Computed properties of Fe3Zn2Sn (P-3m1)

This crystal was modelled from Co3Zn2Ge (P-3m1) by replacing Ge by Sn, then replacing Co by Fe.

How was it computed?
Structure relaxed by PBEsol in the program VASP. Relaxed separately: the machine-learned potential PET-OMat-S.

Computing times, on virtual CPUs of a shared AMD EPYC server
Method | k-points | One run
PBEsol (VASP) | 10×10×7 | 1.9 min on 4 CPUs
PET-OMat-S | n/a | under 1 s on 1 CPU
One run is the wall time to compute the 6-atom cell from scratch, at fixed geometry with those k-points, plus any analysis of its bands, orbitals and charges, which differs between methods.

A machine-learned potential finds that this structure, once disturbed, distorts and gains at least 107 meV per atom. The density of states is a broadened average over interpolated bands, and can be 20% or more from the value at the Fermi level itself. The spins were started parallel, and another order may lie lower.

Where are the atoms?
data_Fe3Zn2Sn
_symmetry_space_group_name_H-M 'P-3m1'
_symmetry_Int_Tables_number 164
_cell_length_a 4.182
_cell_length_b 4.182
_cell_length_c 5.178
_cell_angle_alpha 90
_cell_angle_beta 90
_cell_angle_gamma 120
loop_
_atom_site_label
_atom_site_fract_x
_atom_site_fract_y
_atom_site_fract_z
Fe1 0 0 0
Fe2 0.3333 0.6667 0.316
Zn1 0.6667 0.3333 0.1607
Sn1 0 0 0.5

What does the calculation predict?
Formation energy (eV/atom): PBEsol gives 0.156, PET-OMat-S gives 0.190
Spin moment per atom (μB): PBEsol gives 0.93
Volume per atom (Å³): PBEsol gives 13.07, PET-OMat-S gives 13.65
Density of states at E_F (states/eV per atom): PBEsol gives 1.26

It has no band gap in PBEsol, and the states at the Fermi level are mainly Fe d.

What is known of its stability?
At 0 K, PET-OMat-S finds it unstable against strain. In PBEsol it is unstable against its elements.